Relaxed structures: Zr3Ti2N5

Films of Zr3Ti2N5 with (010) faces were cut to different thicknesses. Each has the bulk's composition, and bare surfaces. The in-plane lattice was held at the bulk's, and all atoms relaxed.

Zr3Ti2N5 (Immm), relaxed in r2SCAN:
{"group": "Immm", "cell": {"a": 3.143, "b": 4.476, "c": 15.765}, "sites": [["N", "2c", 0, 0, 0.5], ["N", "4i", 0, 0, 0.1055], ["N", "4i", 0, 0, 0.294], ["Ti", "4j", 0, 0.5, 0.2974], ["Zr", "2b", 0, 0.5, 0.5], ["Zr", "4j", 0, 0.5, 0.1052]]}

Zr3Ti2N5 (Immm), relaxed in r2SCAN+D3(BJ)+SOC:
{"group": "Immm", "cell": {"a": 3.13, "b": 4.459, "c": 15.706}, "sites": [["N", "2c", 0, 0, 0.5], ["N", "4i", 0, 0, 0.1057], ["N", "4i", 0, 0, 0.2939], ["Ti", "4j", 0, 0.5, 0.2975], ["Zr", "2b", 0, 0.5, 0.5], ["Zr", "4j", 0, 0.5, 0.1052]]}

The (010) surface of Zr3Ti2N5 (Immm), 4.4 Å film, relaxed in r2SCAN:
20
Lattice="15.7606 0 0 0 3.1431 0 0 0 15.2229" pbc="T T F"
N 0 1.57 6.393
N 3.27 1.57 6.48
N 12.491 1.57 6.48
Zr 1.642 3.141 6.461
Zr 14.119 3.141 6.461
N 6.242 1.57 6.575
N 9.518 1.57 6.575
Zr 7.88 3.141 6.609
Ti 4.734 3.141 6.684
Ti 11.026 3.141 6.684
Ti 3.146 1.57 8.539
Ti 12.615 1.57 8.539
Zr 0 1.57 8.614
N 1.638 3.141 8.648
N 14.122 3.141 8.648
N 4.61 3.141 8.743
N 11.15 3.141 8.743
Zr 6.239 1.57 8.762
Zr 9.522 1.57 8.762
N 7.88 3.141 8.83

The (010) surface of Zr3Ti2N5 (Immm), 4.4 Å film, relaxed in PBEsol:
20
Lattice="15.6545 0 0 0 3.1183 0 0 0 15.2229" pbc="T T F"
N 0 1.558 6.382
N 3.251 1.558 6.484
N 12.404 1.558 6.484
Zr 1.628 3.117 6.473
Zr 14.026 3.117 6.473
N 6.196 1.558 6.568
N 9.458 1.558 6.568
Zr 7.827 3.117 6.622
Ti 4.705 3.117 6.69
Ti 10.949 3.117 6.69
Ti 3.122 1.558 8.533
Ti 12.532 1.558 8.533
Zr 0 1.558 8.601
Zr 6.199 1.558 8.75
Zr 9.455 1.558 8.75
N 1.631 3.117 8.655
N 4.576 3.117 8.739
N 11.078 3.117 8.739
N 14.023 3.117 8.655
N 7.827 3.117 8.841

The (010) surface of Zr3Ti2N5 (Immm), 4.4 Å film, relaxed in r2SCAN+D3(BJ)+SOC:
20
Lattice="15.7084 0 0 0 3.1301 0 0 0 15.2229" pbc="T T F"
N 0 1.563 6.386
N 3.261 1.563 6.475
N 12.447 1.563 6.475
Zr 1.637 3.128 6.458
Zr 14.072 3.128 6.458
N 6.22 1.563 6.573
N 9.488 1.563 6.573
Zr 7.854 3.128 6.609
Ti 4.72 3.128 6.684
Ti 10.989 3.128 6.684
Ti 3.134 1.563 8.538
Ti 12.574 1.563 8.538
Zr 0 1.563 8.614
N 1.634 3.128 8.65
N 4.593 3.128 8.748
N 11.116 3.128 8.748
N 14.074 3.128 8.65
Zr 6.218 1.563 8.765
Zr 9.491 1.563 8.765
N 7.854 3.128 8.836

The (010) surface of Zr3Ti2N5 (Immm), 6.7 Å film, relaxed in r2SCAN:
30
Lattice="15.7606 0 0 0 3.1431 0 0 0 17.4458" pbc="T T F"
N 0 1.569 6.36
N 6.242 1.569 6.415
N 9.519 1.569 6.415
N 3.249 1.569 6.492
N 12.512 1.569 6.492
Zr 7.88 3.141 6.55
Zr 1.639 3.141 6.589
Zr 14.121 3.141 6.589
Ti 4.718 3.141 6.712
Ti 11.043 3.141 6.712
Zr 0 1.569 8.723
Ti 3.198 1.569 8.723
Zr 6.255 1.569 8.723
Zr 9.506 1.569 8.723
Ti 12.562 1.569 8.723
N 1.669 3.141 8.723
N 4.65 3.141 8.723
N 7.88 3.141 8.723
N 11.111 3.141 8.723
N 14.091 3.141 8.723
Ti 4.718 3.141 10.734
Ti 11.043 3.141 10.734
Zr 1.639 3.141 10.857
Zr 7.88 3.141 10.896
Zr 14.121 3.141 10.857
N 3.249 1.569 10.954
N 6.242 1.569 11.031
N 9.519 1.569 11.031
N 12.512 1.569 10.954
N 0 1.569 11.085

The (010) surface of Zr3Ti2N5 (Immm), 6.7 Å film, relaxed in PBEsol:
30
Lattice="15.6545 0 0 0 3.1183 0 0 0 17.4458" pbc="T T F"
N 0 1.557 6.376
N 6.194 1.557 6.426
N 9.46 1.557 6.426
N 3.233 1.557 6.505
N 12.422 1.557 6.505
Zr 1.63 3.116 6.603
Zr 7.827 3.116 6.566
Zr 14.024 3.116 6.603
Ti 4.687 3.116 6.724
Ti 10.967 3.116 6.724
Zr 0 1.557 8.723
Ti 3.173 1.557 8.723
Zr 6.213 1.557 8.723
Zr 9.441 1.557 8.723
Ti 12.481 1.557 8.723
N 1.658 3.116 8.723
N 4.616 3.116 8.723
N 7.827 3.116 8.723
N 11.039 3.116 8.723
N 13.996 3.116 8.723
Ti 4.687 3.116 10.722
Ti 10.967 3.116 10.722
Zr 1.63 3.116 10.843
Zr 14.024 3.116 10.843
N 3.233 1.557 10.941
N 12.422 1.557 10.941
Zr 7.827 3.116 10.879
N 6.194 1.557 11.02
N 9.46 1.557 11.02
N 0 1.557 11.069

The (010) surface of Zr3Ti2N5 (Immm), 6.7 Å film, relaxed in r2SCAN+D3(BJ)+SOC:
30
Lattice="15.7084 0 0 0 3.1301 0 0 0 17.4458" pbc="T T F"
N 0 1.563 6.358
N 6.218 1.563 6.413
N 9.49 1.563 6.413
N 3.241 1.563 6.491
N 12.468 1.563 6.491
Zr 1.634 3.128 6.589
Zr 7.854 3.128 6.55
Zr 14.074 3.128 6.589
Ti 4.703 3.128 6.712
Ti 11.005 3.128 6.712
Zr 0 1.563 8.723
Ti 3.184 1.563 8.723
Zr 6.236 1.563 8.723
Zr 9.473 1.563 8.723
Ti 12.524 1.563 8.723
N 1.665 3.128 8.723
N 4.633 3.128 8.723
N 7.854 3.128 8.723
N 11.076 3.128 8.723
N 14.043 3.128 8.723
Ti 4.703 3.128 10.733
Ti 11.005 3.128 10.733
Zr 1.634 3.128 10.857
Zr 7.854 3.128 10.896
Zr 14.074 3.128 10.857
N 3.241 1.563 10.955
N 6.218 1.563 11.033
N 9.49 1.563 11.033
N 12.468 1.563 10.955
N 0 1.563 11.088

The (010) surface of Zr3Ti2N5 (Immm), 8.9 Å film, relaxed in r2SCAN:
40
Lattice="15.7606 0 0 0 3.1431 0 0 0 19.6687" pbc="T T F"
N 0 1.569 6.37
N 3.266 1.569 6.514
N 6.24 1.569 6.475
N 9.52 1.569 6.475
N 12.495 1.569 6.514
Zr 1.657 3.14 6.529
Zr 7.88 3.14 6.548
Zr 14.104 3.14 6.529
Ti 4.728 3.14 6.723
Ti 11.033 3.14 6.723
N 1.666 3.14 8.627
N 14.095 3.14 8.627
Zr 0 1.569 8.709
N 4.641 3.14 8.744
N 7.88 3.14 8.673
N 11.12 3.14 8.744
Ti 3.192 1.569 8.752
Zr 6.252 1.569 8.783
Zr 9.508 1.569 8.783
Ti 12.569 1.569 8.752
N 3.239 1.569 10.925
N 12.521 1.569 10.925
Zr 1.628 3.14 10.886
Ti 4.689 3.14 10.917
Ti 11.072 3.14 10.917
Zr 14.133 3.14 10.886
N 0 1.569 10.996
N 6.214 1.569 11.042
N 9.546 1.569 11.042
Zr 7.88 3.14 10.96
Ti 3.153 1.569 12.945
Ti 12.608 1.569 12.945
Zr 0 1.569 13.121
Zr 6.224 1.569 13.14
Zr 9.537 1.569 13.14
N 1.64 3.14 13.193
N 4.614 3.14 13.154
N 11.146 3.14 13.154
N 14.12 3.14 13.193
N 7.88 3.14 13.299

The (010) surface of Zr3Ti2N5 (Immm), 8.9 Å film, relaxed in PBEsol:
40
Lattice="15.6545 0 0 0 3.1183 0 0 0 19.6687" pbc="T T F"
N 0 1.556 6.381
N 3.248 1.556 6.536
N 6.193 1.556 6.491
N 9.461 1.556 6.491
N 12.406 1.556 6.536
Zr 1.643 3.116 6.551
Zr 7.827 3.116 6.574
Zr 14.011 3.116 6.551
Ti 4.698 3.116 6.746
Ti 10.956 3.116 6.746
N 1.656 3.116 8.644
N 13.999 3.116 8.644
Zr 0 1.556 8.706
N 7.827 3.116 8.698
Ti 3.169 1.556 8.756
Zr 6.209 1.556 8.786
Zr 9.446 1.556 8.786
Ti 12.486 1.556 8.756
N 4.606 3.116 8.757
N 11.049 3.116 8.757
N 3.222 1.556 10.912
N 12.433 1.556 10.912
Zr 1.618 3.116 10.883
Ti 4.659 3.116 10.913
Ti 10.996 3.116 10.913
Zr 14.036 3.116 10.883
N 0 1.556 10.971
N 6.172 1.556 11.025
N 9.483 1.556 11.025
Zr 7.827 3.116 10.963
Ti 3.129 1.556 12.923
Ti 12.525 1.556 12.923
Zr 0 1.556 13.095
Zr 6.184 1.556 13.118
Zr 9.471 1.556 13.118
N 4.579 3.116 13.133
N 11.076 3.116 13.133
N 1.634 3.116 13.178
N 14.02 3.116 13.178
N 7.827 3.116 13.288

The (010) surface of Zr3Ti2N5 (Immm), 8.9 Å film, relaxed in r2SCAN+D3(BJ)+SOC:
40
Lattice="15.7084 0 0 0 3.1301 0 0 0 19.6687" pbc="T T F"
N 0 1.562 6.37
N 3.258 1.562 6.517
N 6.218 1.562 6.478
N 9.491 1.562 6.478
N 12.451 1.562 6.517
Zr 1.651 3.127 6.531
Zr 14.057 3.127 6.531
Zr 7.854 3.127 6.55
Ti 4.713 3.127 6.727
Ti 10.996 3.127 6.727
N 1.662 3.127 8.629
N 14.046 3.127 8.629
Zr 0 1.562 8.71
N 4.624 3.127 8.748
N 7.854 3.127 8.676
N 11.085 3.127 8.748
Ti 3.18 1.562 8.754
Zr 6.231 1.562 8.786
Zr 9.477 1.562 8.786
Ti 12.529 1.562 8.754
N 3.23 1.562 10.921
N 12.478 1.562 10.921
Zr 1.623 3.127 10.883
Ti 4.674 3.127 10.915
Ti 11.034 3.127 10.915
Zr 14.086 3.127 10.883
N 0 1.562 10.992
N 6.192 1.562 11.039
N 9.516 1.562 11.039
Zr 7.854 3.127 10.959
Ti 3.141 1.562 12.941
Ti 12.567 1.562 12.941
Zr 0 1.562 13.118
Zr 6.203 1.562 13.138
Zr 9.505 1.562 13.138
N 1.637 3.127 13.191
N 4.597 3.127 13.152
N 11.112 3.127 13.152
N 14.072 3.127 13.191
N 7.854 3.127 13.299
